Cubic Hf3TiRh4Sb4 from first principles

This crystal was built from TiRhAs (F-43m) by replacing 75% of the Ti by Hf in an ordered pattern, then replacing As by Sb.

Method
The geometry is from HSE06 (our DFT code, 420 eV cutoff) under symmetry constraints. Values from r2SCAN (our DFT code), the machine-learned potential PET-OMat-S and rSCAN (VASP) follow a separate relaxation.

Computing times, on virtual CPUs of a shared AMD EPYC server
Method | k-points | One run
HSE06 (our DFT code) | 4×4×4 | 63 s on 4 CPUs
r2SCAN (our DFT code) | 4×4×4 | 43 s on 1 CPU
rSCAN (VASP) | 4×4×4 | not given
DD-r2SCANH (VASP) | 2×2×2 | not given
PET-OMat-S | n/a | under 1 s on 1 CPU
One run is the wall time to compute the 12-atom cell from scratch, at fixed geometry with those k-points, plus any analysis of its bands, orbitals and charges, which differs between methods. One run of DD-r2SCANH (VASP) leaves out the run for its permittivity.

Spin-orbit coupling is left out of the properties listed below, though the crystal holds Sb.

Properties
Property | Method and value
Band gap (eV) | HSE06 gives 1.50, r2SCAN gives 1.18, rSCAN gives 1.15
Formation energy (eV/atom) | HSE06 gives −1.175, r2SCAN gives −1.021, PET-OMat-S gives −0.887, rSCAN gives −1.019
Volume per atom (Å³) | HSE06 gives 19.93, r2SCAN gives 20.13, PET-OMat-S gives 20.46, rSCAN gives 20.05
Bulk modulus (GPa) | PET-OMat-S gives 133
Harmonic-mean electron mass (m_e) | r2SCAN gives 0.672
Harmonic-mean hole mass (m_e) | r2SCAN gives 0.42
Shear modulus (GPa) | PET-OMat-S gives 59
Debye temperature from elasticity (K) | PET-OMat-S gives 296
Highest TO phonon at Γ (cm⁻¹) | HSE06 gives 241, r2SCAN gives 236, PET-OMat-S gives 230

In HSE06 the gap is direct.

Stability
At 0 K, HSE06 finds no imaginary vibration at the zone centre.

Structure
The crystal is cubic (P-43m). Its primitive cell in extended XYZ format, in Å:
12
Lattice="-6.2077 0 0 0 0 6.2077 0 6.2077 0" pbc="T T T"
Hf 0 0 0
Hf -3.104 3.104 0
Hf -3.104 0 3.104
Ti 0 3.104 3.104
Sb -3.104 3.104 3.104
Sb -3.104 0 0
Sb 0 0 3.104
Sb 0 3.104 0
Rh -1.53 4.634 4.634
Rh -1.53 1.573 1.573
Rh -4.677 1.573 4.634
Rh -4.677 4.634 1.573